Crystal record: Ca4Fe3B2C3 (C2/m)

The starting structure is that of Ca4Ni3C5 (C2/m), with Ni replaced by Fe, and the C on one of its sites replaced by B.

Method
VASP relaxed the atoms and the lattice in PBE, with PBE PAW potentials (B, C, Ca_pv, Fe_pv), a 520 eV cutoff, Gaussian smearing of 0.1 eV and 8×8×3 k-points along the computed cell's own vectors. The spins are collinear and spin–orbit coupling is left out, so no moment has an orbital part. An atom's moment is the part within a sphere round it, so the atoms' moments needn't add up to the cell's. In a test, such moments on V to Ni lay typically 0.2 to 0.4 μB from measured ordered moments. In a test, a search of spin orders like the one below ended with antiparallel spins for three in four known antiferromagnets, and with parallel ones for seven in eight ferromagnets.

Computing times, on virtual CPUs of a shared Intel Xeon server
Method | k-points | Work | Runs | Total CPU time
PBE (VASP) | 8×8×3 | 1 cell of 12 atoms, relaxed | 7 | 18 h
A total includes any relaxation, mostly from another method's geometry, and further runs for band edges, spin states, other properties or references, whose cells and meshes can differ.

A machine-learned potential finds that the relaxed structure, once disturbed, distorts and gains about 59 meV per atom or more. The PBE formation energy is against the pure elements, each relaxed by the same method, and has no fitted corrections. In a test on known compounds, such values lay typically 0.05 eV per atom from measured enthalpies, and over 0.18 in one case of ten.

Results
Property | Method and value
Net spin moment of the 12-atom cell | PBE gives 5.73 μB
Formation energy | PBE gives 0.106 eV/atom
Volume | PBE gives 16.86 Å³ per atom

In PBE the state given has parallel spins, and no gap or one of under 0.1 eV. Its spins started with sizes of 3 μB on Fe. The crystal was first relaxed from a start with parallel spins, and two other patterns of signs were then tried at that geometry. The first state is the one given. The nearest other had antiparallel spins that cancel, and lay 12 meV per atom of Fe above it. An order that wasn't tried may lie lower. The relaxation kept the symmetry of the atoms and their starting spins. Any distortions of under 0.02 Å were then averaged out.

As the formation energy is positive, the crystal is unstable against its elements in this method.

Structure
The crystal is monoclinic (C2/m). Its 12-atom cell in fractional coordinates:
a, b, c = 6.261, 6.261, 9.976 Å; α, β, γ = 112.63°, 112.63°, 34.41°
B 0.6012 0.6012 0.6758
B 0.3988 0.3988 0.3242
C 0.5 0.5 0
C 0.3092 0.3092 0.382
C 0.6908 0.6908 0.618
Ca 0.8893 0.8893 0.5791
Ca 0.2647 0.2647 0.8248
Ca 0.7353 0.7353 0.1752
Ca 0.1107 0.1107 0.4209
Fe 0.4556 0.4556 0.1577
Fe 0 0 0
Fe 0.5444 0.5444 0.8423

Spin moments in μB, in the same order of atoms:
PBE: −0.04 −0.04 −0.11 0.05 0.05 −0.03 −0.07 −0.07 −0.03 2.18 1.81 2.18